Relaxed structures: Cs4Mg2Cd2Sb3As

Hydrostatic pressure was applied to Cs4Mg2Cd2Sb3As. The atoms and the lattice relaxed at each pressure.

Cs4Mg2Cd2Sb3As (Fmm2), at 0.5 GPa, relaxed in r2SCAN (VASP):
{"group": "Fmm2", "cell": {"a": 9.657, "b": 9.7, "c": 17.788}, "sites": [["As", "4a", 0, 0, 0.163], ["Cd", "8c", 0, 0.245, 0.2482], ["Cs", "4a", 0, 0, 0.4291], ["Cs", "4a", 0, 0, 0.9297], ["Cs", "8b", 0.25, 0.25, 0.0736], ["Mg", "8d", 0.24, 0, 0.2473], ["Sb", "4a", 0, 0, 0.6576], ["Sb", "8b", 0.25, 0.25, 0.3411]]}

Cs4Mg2Cd2Sb3As (Fmm2), at 0.5 GPa, relaxed in PBEsol (VASP):
{"group": "Fmm2", "cell": {"a": 9.54, "b": 9.57, "c": 17.507}, "sites": [["As", "4a", 0, 0, 0.1603], ["Cd", "8c", 0, 0.2449, 0.2483], ["Cs", "4a", 0, 0, 0.4285], ["Cs", "4a", 0, 0, 0.9288], ["Cs", "8b", 0.25, 0.25, 0.0743], ["Mg", "8d", 0.2404, 0, 0.2473], ["Sb", "4a", 0, 0, 0.6558], ["Sb", "8b", 0.25, 0.25, 0.3435]]}

Cs4Mg2Cd2Sb3As (Fmm2), at 1 GPa, relaxed in r2SCAN (VASP):
{"group": "Fmm2", "cell": {"a": 9.603, "b": 9.644, "c": 17.627}, "sites": [["As", "4a", 0, 0, 0.1618], ["Cd", "8c", 0, 0.245, 0.2482], ["Cs", "4a", 0, 0, 0.4302], ["Cs", "4a", 0, 0, 0.9315], ["Cs", "8b", 0.25, 0.25, 0.0724], ["Mg", "8d", 0.2402, 0, 0.2472], ["Sb", "4a", 0, 0, 0.6568], ["Sb", "8b", 0.25, 0.25, 0.342]]}

Cs4Mg2Cd2Sb3As (Fmm2), at 1 GPa, relaxed in PBEsol (VASP):
{"group": "Fmm2", "cell": {"a": 9.486, "b": 9.514, "c": 17.349}, "sites": [["As", "4a", 0, 0, 0.1591], ["Cd", "8c", 0, 0.2449, 0.2482], ["Cs", "4a", 0, 0, 0.4295], ["Cs", "4a", 0, 0, 0.9307], ["Cs", "8b", 0.25, 0.25, 0.0731], ["Mg", "8d", 0.2405, 0, 0.2472], ["Sb", "4a", 0, 0, 0.6549], ["Sb", "8b", 0.25, 0.25, 0.3444]]}

Cs4Mg2Cd2Sb3As (Fmm2), at 1.5 GPa, relaxed in r2SCAN (VASP):
{"group": "Fmm2", "cell": {"a": 9.553, "b": 9.591, "c": 17.496}, "sites": [["As", "4a", 0, 0, 0.1609], ["Cd", "8c", 0, 0.245, 0.2481], ["Cs", "4a", 0, 0, 0.431], ["Cs", "4a", 0, 0, 0.9328], ["Cs", "8b", 0.25, 0.25, 0.0715], ["Mg", "8d", 0.2403, 0, 0.2472], ["Sb", "4a", 0, 0, 0.6562], ["Sb", "8b", 0.25, 0.25, 0.3427]]}

Cs4Mg2Cd2Sb3As (Fmm2), at 1.5 GPa, relaxed in PBEsol (VASP):
{"group": "Fmm2", "cell": {"a": 9.436, "b": 9.462, "c": 17.224}, "sites": [["As", "4a", 0, 0, 0.1581], ["Cd", "8c", 0, 0.2449, 0.2482], ["Cs", "4a", 0, 0, 0.4304], ["Cs", "4a", 0, 0, 0.9321], ["Cs", "8b", 0.25, 0.25, 0.0721], ["Mg", "8d", 0.2406, 0, 0.2472], ["Sb", "4a", 0, 0, 0.6543], ["Sb", "8b", 0.25, 0.25, 0.3451]]}

Cs4Mg2Cd2Sb3As (Fmm2), at 2 GPa, relaxed in r2SCAN (VASP):
{"group": "Fmm2", "cell": {"a": 9.505, "b": 9.541, "c": 17.387}, "sites": [["As", "4a", 0, 0, 0.1601], ["Cd", "8c", 0, 0.245, 0.2481], ["Cs", "4a", 0, 0, 0.4317], ["Cs", "4a", 0, 0, 0.9339], ["Cs", "8b", 0.25, 0.25, 0.0707], ["Mg", "8d", 0.2404, 0, 0.2471], ["Sb", "4a", 0, 0, 0.6557], ["Sb", "8b", 0.25, 0.25, 0.3434]]}

Cs4Mg2Cd2Sb3As (Fmm2), at 2 GPa, relaxed in PBEsol (VASP):
{"group": "Fmm2", "cell": {"a": 9.388, "b": 9.412, "c": 17.121}, "sites": [["As", "4a", 0, 0, 0.1573], ["Cd", "8c", 0, 0.2448, 0.2481], ["Cs", "4a", 0, 0, 0.4311], ["Cs", "4a", 0, 0, 0.9332], ["Cs", "8b", 0.25, 0.25, 0.0714], ["Mg", "8d", 0.2407, 0, 0.2471], ["Sb", "4a", 0, 0, 0.6537], ["Sb", "8b", 0.25, 0.25, 0.3457]]}
